Relaxed structures: Bi2Te3

Sheets with different numbers of (0001) layers were taken from layered Bi2Te3, stacked as in the bulk. Each sheet stands free in vacuum, and its atoms and in-plane lattice relaxed.

Bi2Te3 (R-3m), relaxed in rev-vdW-DF2 (Quantum ESPRESSO):
{"group": "R-3m", "cell": {"a": 4.424, "c": 30.667}, "sites": [["Bi", "6c", 0, 0, 0.3998], ["Te", "3a", 0, 0, 0], ["Te", "6c", 0, 0, 0.2104]]}
